Relaxed structures: KZnSb

In KZnSb, every K atom was replaced by Rb or Cs. Each began in the structure of KZnSb, and the atoms and the lattice relaxed within its symmetry.

RbZnSb (P63/mmc), relaxed in PBEsol (Quantum ESPRESSO):
{"group": "P6_3/mmc", "cell": {"a": 4.512, "c": 11.044}, "sites": [["Rb", "2a", 0, 0, 0], ["Sb", "2d", "1/3", "2/3", 0.75], ["Zn", "2c", "1/3", "2/3", 0.25]]}

RbZnSb (P63/mmc), relaxed in LDA (GPAW):
{"group": "P6_3/mmc", "cell": {"a": 4.448, "c": 10.837}, "sites": [["Rb", "2a", 0, 0, 0], ["Sb", "2d", "1/3", "2/3", 0.75], ["Zn", "2c", "1/3", "2/3", 0.25]]}

CsZnSb (P63/mmc), relaxed in PBEsol (Quantum ESPRESSO):
{"group": "P6_3/mmc", "cell": {"a": 4.526, "c": 11.815}, "sites": [["Cs", "2a", 0, 0, 0], ["Sb", "2d", "1/3", "2/3", 0.75], ["Zn", "2c", "1/3", "2/3", 0.25]]}

CsZnSb (P63/mmc), relaxed in LDA (GPAW):
{"group": "P6_3/mmc", "cell": {"a": 4.462, "c": 11.666}, "sites": [["Cs", "2a", 0, 0, 0], ["Sb", "2d", "1/3", "2/3", 0.75], ["Zn", "2c", "1/3", "2/3", 0.25]]}

RbZnSb (P63/mmc), held on the lattice of KZnSb, relaxed in HSE06 (VASP) (doubtful: two programs disagree under PBEsol):
{"group": "P6_3/mmc", "cell": {"a": 4.548, "c": 10.659}, "sites": [["Rb", "2a", 0, 0, 0], ["Sb", "2d", "1/3", "2/3", 0.75], ["Zn", "2c", "1/3", "2/3", 0.25]]}

RbZnSb (P63/mmc), held on the lattice of KZnSb, relaxed in PBEsol (Quantum ESPRESSO) (doubtful: two programs disagree under PBEsol):
{"group": "P6_3/mmc", "cell": {"a": 4.488, "c": 10.338}, "sites": [["Rb", "2a", 0, 0, 0], ["Sb", "2d", "1/3", "2/3", 0.75], ["Zn", "2c", "1/3", "2/3", 0.25]]}

RbZnSb (P63/mmc), held on the lattice of KZnSb, relaxed in LDA (GPAW):
{"group": "P6_3/mmc", "cell": {"a": 4.428, "c": 10.129}, "sites": [["Rb", "2a", 0, 0, 0], ["Sb", "2d", "1/3", "2/3", 0.75], ["Zn", "2c", "1/3", "2/3", 0.25]]}
